Crystal record: PrMn2Fe2Sn2 (Pnnm)

The starting structure is that of TmFe4Ge2 (Pnnm), with Tm replaced by Pr, the Fe on one of its sites replaced by Mn, and Ge replaced by Sn.

Method
VASP relaxed the atoms and the lattice in PBE, with PBE PAW potentials (Mn_pv, Fe_pv, Sn_d, Pr_3), a 520 eV cutoff, Gaussian smearing of 0.1 eV and 4×3×6 k-points along the computed cell's own vectors. The spins are collinear and spin–orbit coupling is left out, so no moment has an orbital part. An atom's moment is the part within a sphere round it, so the atoms' moments needn't add up to the cell's. In a test, such moments on V to Ni lay typically 0.2 to 0.4 μB from measured ordered moments. In a test, a search of spin orders like the one below ended with antiparallel spins for three in four known antiferromagnets, and with parallel ones for seven in eight ferromagnets.

Computing times, on virtual CPUs of a shared server
Method | k-points | Work | Runs | Total CPU time
PBE (VASP) | 4×3×6 | 1 cell of 14 atoms, relaxed | 6 | 15 h
A total includes any relaxation, mostly from another method's geometry, and further runs for band edges, spin states, other properties or references, whose cells and meshes can differ.

The 4f electrons of Pr are frozen in the core, as in Pr³⁺, so no computed moment includes theirs. By Hund's rules the free ion has 3.2 μB, from spin and orbit together, and a crystal's field can lower that. The PBE formation energy is against the pure elements, each relaxed by the same method, and has no fitted corrections. In a test on known compounds, such values lay typically 0.05 eV per atom from measured enthalpies, and over 0.18 in one case of ten. It doesn't show whether the crystal is stable against other compounds.

Structure
The crystal is orthorhombic, Pnnm (No. 58), with a = 7.152 Å, b = 8.453 Å, c = 4.294 Å. These and the sites are of the conventional cell, and the computed one has 14 atoms.

Element | Site | Position | Spin moment in PBE, without the 4f electrons of Pr (μB)
Mn | 4g | 0.3659, 0.1151, 0 | 3.13
Fe | 4g | 0.0619, 0.3762, 0 | 1.89
Sn | 4g | 0.7587, 0.1945, 0 | −0.13
Pr | 2b | 0, 0, 1/2 | −0.12

Results
Net spin moment of the 14-atom cell, without the 4f electrons of Pr: PBE gives 19.36 μB
Formation energy: PBE gives −0.040 eV/atom
Volume: PBE gives 18.54 Å³ per atom

In PBE the state given has parallel spins, and no gap or one of under 0.1 eV. Its spins started with sizes of 4 μB on Mn and 3 μB on Fe. The crystal was first relaxed from a start with parallel spins, and two other patterns of signs were then tried at that geometry. The first state is the one given. The nearest other had antiparallel spins that cancel, and lay within 1 meV per atom of Fe or Mn of it, above or below. So small a difference leaves the true order open. The relaxation kept the symmetry of the atoms and their starting spins. Any distortions of under 0.02 Å were then averaged out.